Relaxed structures: CuSn4

Biaxial strain was applied to CuSn4 in the (010) plane. Positive strain is tensile. The atoms and the rest of the lattice relaxed, so that the only stress is the imposed one.

CuSn4 (Ccce), -3% biaxial strain in the (010) plane, relaxed in PBE:
{"group": "Ccce", "origin": 2, "cell": {"a": 6.217, "b": 12.392, "c": 6.204}, "sites": [["Cu", "4b", 0, 0.25, 0.75], ["Sn", "16i", 0.1824, 0.1205, 0.0674]]}

CuSn4 (Ccce), -1.5% biaxial strain in the (010) plane, relaxed in PBE:
{"group": "Ccce", "origin": 2, "cell": {"a": 6.313, "b": 12.146, "c": 6.3}, "sites": [["Cu", "4b", 0, 0.25, 0.75], ["Sn", "16i", 0.1778, 0.1222, 0.071]]}

CuSn4 (Ccce), +1.5% biaxial strain in the (010) plane, relaxed in PBE:
{"group": "Ccce", "origin": 2, "cell": {"a": 6.506, "b": 11.874, "c": 6.492}, "sites": [["Cu", "4b", 0, 0.25, 0.75], ["Sn", "16i", 0.1729, 0.1243, 0.0747]]}

CuSn4 (Ccce), +3% biaxial strain in the (010) plane, relaxed in PBE:
{"group": "Ccce", "origin": 2, "cell": {"a": 6.602, "b": 11.575, "c": 6.588}, "sites": [["Cu", "4b", 0, 0.25, 0.75], ["Sn", "16i", 0.1661, 0.1258, 0.0778]]}

CuSn4 (Ccce), +3% biaxial strain in the (010) plane, other dimensions held, relaxed in PBE:
{"group": "Ccce", "origin": 2, "cell": {"a": 6.602, "b": 12.05, "c": 6.588}, "sites": [["Cu", "4b", 0, 0.25, 0.75], ["Sn", "16i", 0.1748, 0.1256, 0.0748]]}
